Relaxed structures: Al3PAs2

In Al3PAs2, a fraction x of the P atoms was replaced by Sb. Every composition used one cell of 12 atoms with 2 of these sites, and the atoms and the lattice relaxed.

Al6SbPAs4 (Cm), relaxed in PBEsol (VASP):
{"group": "Cm", "cell": {"a": 7.008, "b": 12.147, "c": 7.007, "beta": 109.37}, "sites": [["Al", "2a", 0.0134, 0, 0.0208], ["Al", "2a", 0.4793, 0, 0.4843], ["Al", "4b", 0.0067, 0.1772, 0.4958], ["Al", "4b", 0.4972, 0.1617, 0.0016], ["As", "4b", 0.3745, 0.3303, 0.1242], ["As", "4b", 0.3756, 0.1641, 0.6267], ["P", "2a", 0.3748, 0, 0.1239], ["Sb", "2a", 0.3748, 0.5, 0.6244]]}

Al6SbPAs4 (Cm), relaxed in r2SCAN (VASP):
{"group": "Cm", "cell": {"a": 7.008, "b": 12.147, "c": 7.007, "beta": 109.38}, "sites": [["Al", "2a", 0.0207, 0.5, 0.5148], ["Al", "2a", 0.4869, 0.5, 0.9796], ["Al", "4b", 0.0028, 0.338, 0.9985], ["Al", "4b", 0.4932, 0.3229, 0.5044], ["As", "4b", 0.1246, 0.3356, 0.3736], ["As", "4b", 0.1254, 0.1697, 0.8757], ["P", "2a", 0.1252, 0.5, 0.8756], ["Sb", "2a", 0.1252, 0, 0.3758]]}
